Crystal record: Sc2Y2Al3N7 (Cm)

This crystal was built from Sc2In2Al3N7 (Cm; itself made from ScN by substitution) by replacing In by Y.

PBEsol: plane-wave DFT (VASP), gave the structure
PET-OMAD-S: machine-learned potential, relaxed for itself
LAK: meta-GGA DFT (VASP), at the PBEsol geometry

Computing times, on virtual CPUs of a shared server
Method | k-points | One run
PBEsol (VASP) | 6×6×4 | 5.6 min on 2 CPUs
LAK (VASP) | 6×6×4 | 3.6 min on 8 CPUs
PET-OMAD-S | n/a | under 1 s on 1 CPU
One run is the wall time to compute the 14-atom cell from scratch, at fixed geometry with those k-points, plus any analysis of its bands, orbitals and charges, which differs between methods.

A machine-learned potential finds that this structure, once disturbed, distorts and gains at least 24 meV per atom.

data_Sc2Y2Al3N7
_symmetry_space_group_name_H-M 'Cm'
_symmetry_Int_Tables_number 8
_cell_length_a 9.901
_cell_length_b 4.548
_cell_length_c 7.283
_cell_angle_alpha 90
_cell_angle_beta 103.24
_cell_angle_gamma 90
loop_
_atom_site_label
_atom_site_fract_x
_atom_site_fract_y
_atom_site_fract_z
N1 0.249 0 0.1289
N2 0.9457 0 0.2909
N3 0.6139 0 0.4285
N4 0.3282 0 0.6014
N5 0.0765 0 0.7138
N6 0.7771 0 0.8611
N7 0.5023 0 0.0003
Al1 0.4429 0 0.2461
Al2 0.1276 0 0.4688
Al3 0.285 0 0.8561
Sc1 0.7339 0 0.1282
Sc2 0.5614 0 0.7107
Y1 0.0155 0 0.005
Y2 0.841 0 0.5602

Band gap (eV): PBEsol gives 0.88, LAK gives 1.62
Formation energy (eV/atom): PBEsol gives −1.518, PET-OMAD-S gives −1.514
Volume per atom (Å³): PBEsol gives 11.40, PET-OMAD-S gives 11.34
Harmonic-mean electron mass (m_e): PBEsol gives 0.398

In PBEsol the gap is indirect; the valence edge is mainly N p; the conduction edge is mainly Sc d and Y d.

At 0 K, PET-OMAD-S finds it unstable, with imaginary vibration at the zone centre (down to 228i cm⁻¹).